Computed properties of VSiCSn (Pmm2)

This crystal was built from GeSiCSn (Pmm2; itself made from SiGe by substitution) by replacing Ge by V.

PBE: plane-wave DFT (GPAW), gave the structure
PET-OMat-S: machine-learned potential, relaxed for itself
LDA: plane-wave DFT (VASP), at the PBE geometry

Computing times, on virtual CPUs of a shared server
Method | k-points | One run
PBE (GPAW) | 11×9×6 | 2.5 min on 4 CPUs
LDA (VASP) | 11×9×6 | not given
PET-OMat-S | n/a | under 1 s on 1 CPU
One run is the wall time to compute the 4-atom cell from scratch, at fixed geometry with those k-points, plus any analysis of its bands, orbitals and charges, which differs between methods.

The cell's proportions changed by 52% as it relaxed. A machine-learned potential finds that this structure, once disturbed, distorts and gains at least 223 meV per atom. The density of states is a broadened average over interpolated bands, and can be 20% or more from the value at the Fermi level itself. In a related crystal, the density of states at E_F and mean Fermi velocity still moved on a denser k-mesh. The formation energy's elemental references include diamond-cubic C. The Fermi velocity is from interpolated bands, which at times puts it 10 to 20% too low. Bulk VSiCSn was computed with parallel spins. At its relaxed geometry under PBE, one antiparallel start ends about 60 meV per magnetic atom lower, so the moment, gap and stability given are not the ground state's.

The crystal is orthorhombic (Pmm2). Its primitive cell in POSCAR format:
VSiCSn
1.0
3.0224 0 0
0 3.2292 0
0 0 6.9291
C Si V Sn
1 1 1 1
Direct
0.5 0 0.2212
0 0 0.0664
0 0.5 0.7772
0.5 0.5 0.4352

At 0 K, PET-OMat-S finds it unstable against strain. In PBE it is unstable against its elements.

Property | PBE | PET-OMat-S | LDA
Formation energy (eV/atom) | 0.618 | 0.611 | n/a
Spin moment per atom (μB) | 0.44 | n/a | 0.20
Volume per atom (Å³) | 16.91 | 16.49 | n/a
Density of states at E_F (states/eV per atom) | 0.78 | n/a | 0.96
Mean Fermi velocity (10⁵ m/s) | 2.2 | n/a | 2.0

It has no band gap in PBE, and the states at the Fermi level are mainly V d.